Trigonal Pb5SnS4Se2 from first principles

The starting structure is that of PbS (Fm-3m), with 1/6 of the Pb replaced by Sn and 1/3 of the S replaced by Se in one ordered arrangement.

Structure relaxed by r2SCAN in the program VASP. Also run on that structure: the hybrid HSE06 (VASP). Relaxed separately: PBEsol (GPAW) and the machine-learned potential PET-OMat-S.

Computing times, on virtual CPUs of a shared Intel Xeon server
Method | k-points | One run
r2SCAN (VASP) | 7×7×1 | not given
r2SCAN (GPAW) | 7×7×1 | 5 min on 8 CPUs
PBEsol (GPAW) | 7×7×1 | 2.7 min on 2 CPUs
MS2 (VASP) | 7×7×1 | not given
HSE06 (VASP) | 4×4×1 | not given
PET-OMat-S | n/a | under 1 s on 1 CPU
One run is the wall time to compute the 12-atom cell from scratch, at fixed geometry with those k-points, plus any analysis of its bands, orbitals and charges, which differs between methods. Semilocal runs correct the energies, forces and stresses of HSE06 (VASP) for a coarse k-mesh, and a single run's time leaves them out.

Spin-orbit coupling is left out of the properties listed below, though the crystal holds Pb. The formation energy's elemental references include the S8 molecule. The HSE06 k-mesh is coarse, which can put its gap about 0.05 eV off.

The crystal is trigonal (P-3m1). Its primitive cell in extended XYZ format, in Å:
12
Lattice="2.1269 -3.6838 0 2.1269 3.6838 0 0 0 20.8469" pbc="T T T"
S 0 0 5.042
S 2.127 1.228 1.611
S 2.127 -1.228 19.236
S 0 0 15.805
Se 2.127 1.228 12.26
Se 2.127 -1.228 8.587
Sn 0 0 0
Pb 2.127 1.228 6.75
Pb 2.127 -1.228 3.331
Pb 2.127 1.228 17.516
Pb 2.127 -1.228 14.097
Pb 0 0 10.423

Sn has 6 S at 2.94 Å.

The polar vibrations of monochalcogenides of Ge, Sn or Pb are sensitive to the pseudopotential, the basis and, with a narrow gap or none, the k-mesh. Under one functional, two programs can differ on them by tens of cm⁻¹, and even on whether the cell is stable, so a difference between methods needn't come from the functional. At 0 K, PBEsol finds no imaginary vibration at the zone centre, though PET-OMat-S finds a vibration that is very soft or unstable.

Property | r2SCAN | HSE06 | PBEsol | PET-OMat-S
Band gap (eV) | 0.44 | 0.61 | 0.00 | n/a
Formation energy (eV/atom) | −0.625 | n/a | −0.528 | −0.531
Volume per atom (Å³) | 27.22 | n/a | 26.07 | 27.65
Bulk modulus (GPa) | n/a | n/a | 58 | 49
Shear modulus (GPa) | n/a | n/a | 31 | 25
Debye temperature from elasticity (K) | n/a | n/a | 226 | 205
Highest TO phonon at Γ (cm⁻¹) | n/a | n/a | 226 | 218

In r2SCAN the gap is nearly direct; the valence edge is mainly S p and Pb s.